Relaxed structures: PtAg3

Films of PtAg3 with (010) faces were cut to different thicknesses. Each has the bulk's composition, and bare surfaces. Indices refer to the conventional cell of the ordered crystal (C2/m). On the cubic axes of the simpler crystal in which Ag and Pt aren't told apart, (010) is of the type {110}. The in-plane lattice was held at the bulk's, and all atoms relaxed.

PtAg3 (C2/m), relaxed in PBEsol:
{"group": "C2/m", "cell": {"a": 9.407, "b": 2.827, "c": 4.918, "beta": 99.9}, "sites": [["Ag", "2d", 0, 0.5, 0.5], ["Ag", "4i", 0.2475, 0.5, 0.2471], ["Pt", "2a", 0, 0, 0]]}

The (010) surface of PtAg3 (C2/m), 4.2 Å film, relaxed in r2SCAN:
12
Lattice="4.9691 0.0023 0 -1.6301 9.3694 0 0 0 15.8272" pbc="T T F"
Ag 2.485 0.001 6.522
Ag 0.711 2.312 6.505
Ag 2.628 7.059 6.505
Pt -0.815 4.685 6.65
Pt 0 0 7.914
Ag 3.228 2.324 7.914
Ag 1.67 4.686 7.914
Ag 0.111 7.048 7.914
Pt -0.815 4.685 9.177
Ag 2.485 0.001 9.305
Ag 0.711 2.312 9.323
Ag 2.628 7.059 9.323

The (010) surface of PtAg3 (C2/m), 4.2 Å film, relaxed in PBEsol:
12
Lattice="4.9182 0 0 -1.6176 9.2665 0 0 0 15.8272" pbc="T T F"
Ag 2.459 0 6.536
Ag 0.718 2.296 6.52
Ag 2.582 6.971 6.52
Pt -0.809 4.633 6.646
Pt 0 0 7.914
Ag 3.207 2.302 7.914
Ag 1.65 4.633 7.914
Ag 0.094 6.965 7.914
Pt -0.809 4.633 9.181
Ag 2.459 0 9.291
Ag 0.718 2.296 9.307
Ag 2.582 6.971 9.307

The (010) surface of PtAg3 (C2/m), 5.7 Å film, relaxed in r2SCAN:
16
Lattice="4.9691 0.0023 0 -1.6301 9.3694 0 0 0 17.2407" pbc="T T F"
Ag 0.726 2.286 6.491
Ag 2.613 7.085 6.491
Ag 2.485 0.001 6.581
Pt -0.815 4.685 6.675
Ag 1.67 4.686 7.801
Pt 0 0 7.913
Ag 3.29 2.343 7.86
Ag 0.049 7.029 7.86
Pt -0.815 4.685 9.328
Ag 2.485 0.001 9.44
Ag 0.864 2.344 9.381
Ag 2.475 7.028 9.381
Pt 0 0 10.565
Ag 3.429 2.401 10.75
Ag 1.67 4.686 10.66
Ag -0.089 6.971 10.75

The (010) surface of PtAg3 (C2/m), 5.7 Å film, relaxed in PBEsol:
16
Lattice="4.9182 0 0 -1.6176 9.2665 0 0 0 17.2407" pbc="T T F"
Ag 0.733 2.272 6.519
Ag 2.568 6.994 6.519
Ag 2.459 0 6.589
Pt -0.809 4.633 6.685
Ag 1.65 4.633 7.825
Pt 0 0 7.916
Ag 3.259 2.314 7.867
Ag 0.042 6.952 7.867
Pt -0.809 4.633 9.325
Ag 2.459 0 9.416
Ag 0.85 2.319 9.374
Ag 2.45 6.948 9.374
Pt 0 0 10.555
Ag 3.377 2.361 10.721
Ag 1.65 4.633 10.652
Ag -0.076 6.906 10.721

The (010) surface of PtAg3 (C2/m), 7.1 Å film, relaxed in r2SCAN:
20
Lattice="4.9691 0.0023 0 -1.6301 9.3694 0 0 0 18.6543" pbc="T T F"
Ag 2.485 0.001 6.5
Ag 0.729 2.311 6.48
Ag 2.61 7.061 6.48
Pt -0.815 4.685 6.722
Ag 3.256 2.326 7.834
Ag 0.083 7.046 7.834
Pt 0 0 7.885
Ag 1.67 4.686 7.861
Ag 2.485 0.001 9.327
Ag 0.762 2.311 9.327
Pt -0.815 4.685 9.327
Ag 2.577 7.06 9.327
Pt 0 0 10.769
Ag 3.256 2.326 10.82
Ag 1.67 4.686 10.793
Ag 0.083 7.046 10.82
Pt -0.815 4.685 11.932
Ag 2.485 0.001 12.154
Ag 0.729 2.311 12.175
Ag 2.61 7.061 12.175

The (010) surface of PtAg3 (C2/m), 7.1 Å film, relaxed in PBEsol:
20
Lattice="4.9182 0 0 -1.6176 9.2665 0 0 0 18.6543" pbc="T T F"
Ag 2.459 0 6.527
Ag 0.732 2.292 6.511
Ag 2.569 6.975 6.511
Pt -0.809 4.633 6.731
Pt 0 0 7.897
Ag 3.229 2.3 7.855
Ag 1.65 4.633 7.879
Ag 0.072 6.967 7.855
Ag 2.459 0 9.327
Ag 0.762 2.289 9.327
Pt -0.809 4.633 9.327
Ag 2.539 6.977 9.327
Pt 0 0 10.757
Ag 3.229 2.3 10.799
Ag 1.65 4.633 10.775
Ag 0.072 6.967 10.799
Pt -0.809 4.633 11.923
Ag 2.459 0 12.127
Ag 0.732 2.292 12.143
Ag 2.569 6.975 12.143

The (010) surface of PtAg3 (C2/m), 8.5 Å film, relaxed in r2SCAN:
24
Lattice="4.9691 0.0023 0 -1.6301 9.3694 0 0 0 20.0679" pbc="T T F"
Ag 2.485 0.001 6.515
Ag 0.721 2.282 6.458
Ag 2.618 7.089 6.458
Pt -0.815 4.685 6.676
Ag 3.272 2.337 7.817
Ag 1.67 4.686 7.814
Ag 0.067 7.035 7.817
Pt 0 0 7.951
Ag 0.808 2.327 9.318
Pt -0.815 4.685 9.324
Ag 2.531 7.044 9.318
Ag 2.485 0.001 9.35
Pt 0 0 10.744
Ag 3.346 2.36 10.75
Ag 1.67 4.686 10.718
Ag -0.007 7.012 10.75
Pt -0.815 4.685 12.117
Ag 2.485 0.001 12.253
Ag 0.882 2.35 12.251
Ag 2.457 7.021 12.251
Pt 0 0 13.392
Ag 3.433 2.405 13.61
Ag 1.67 4.686 13.553
Ag -0.094 6.967 13.61

The (010) surface of PtAg3 (C2/m), 8.5 Å film, relaxed in PBEsol:
24
Lattice="4.9182 0 0 -1.6176 9.2665 0 0 0 20.0679" pbc="T T F"
Ag 0.727 2.27 6.501
Ag 2.573 6.997 6.501
Ag 2.459 0 6.55
Pt -0.809 4.633 6.699
Ag 3.244 2.31 7.848
Ag 1.65 4.633 7.849
Ag 0.057 6.957 7.848
Pt 0 0 7.96
Ag 0.803 2.304 9.327
Pt -0.809 4.633 9.337
Ag 2.498 6.962 9.327
Ag 2.459 0 9.353
Pt 0 0 10.731
Ag 3.306 2.329 10.74
Ag 1.65 4.633 10.715
Ag -0.006 6.938 10.74
Pt -0.809 4.633 12.108
Ag 2.459 0 12.219
Ag 0.866 2.324 12.22
Ag 2.435 6.943 12.22
Pt 0 0 13.369
Ag 1.65 4.633 13.518
Ag 3.382 2.364 13.567
Ag -0.081 6.903 13.567
